Crystal record: Sc4PtZn (C2/m)

This crystal was built from Zr4PtZn (C2/m; itself made from CuZr2 by substitution) by replacing Zr by Sc.

Quantum ESPRESSO relaxed the cell in LDA, with GBRV 1.5 ultrasoft LDA pseudopotentials, cutoffs of 45 Ry for the orbitals and 360 Ry for the density, and Gaussian smearing of 0.1 eV.

Computing times, on virtual CPUs of a shared server
Method | k-points | One run
LDA (Quantum ESPRESSO) | 10×10×6 | 2.3 min on 8 CPUs
One run is the wall time to compute the 6-atom cell from scratch, at fixed geometry with those k-points, plus any analysis of its bands, orbitals and charges, which differs between methods.

The density of states is a broadened average over interpolated bands, and can be 20% or more from the value at the Fermi level itself.

The crystal is monoclinic (C2/m). Its primitive cell in POSCAR format:
Sc4PtZn
1.0
0 -3.2314 0
-5.8052 1.6157 -0.0038
1.7778 0 -6.1372
Zn Sc Pt
1 4 1
Direct
0 0 0.5
0.6452 0.2903 0.8263
0.3565 0.7129 0.6837
0.6435 0.2871 0.3163
0.3548 0.7097 0.1737
0 0 0

Property | LDA
Formation energy (eV/atom) | −0.521
Volume per atom (Å³) | 19.19
Density of states at E_F (states/eV per atom) | 1.45

It has no band gap in LDA, and the states at the Fermi level are mainly Sc d. The machine-learned potential SevenNet-0 has no result, as it relaxes the crystal to another structure.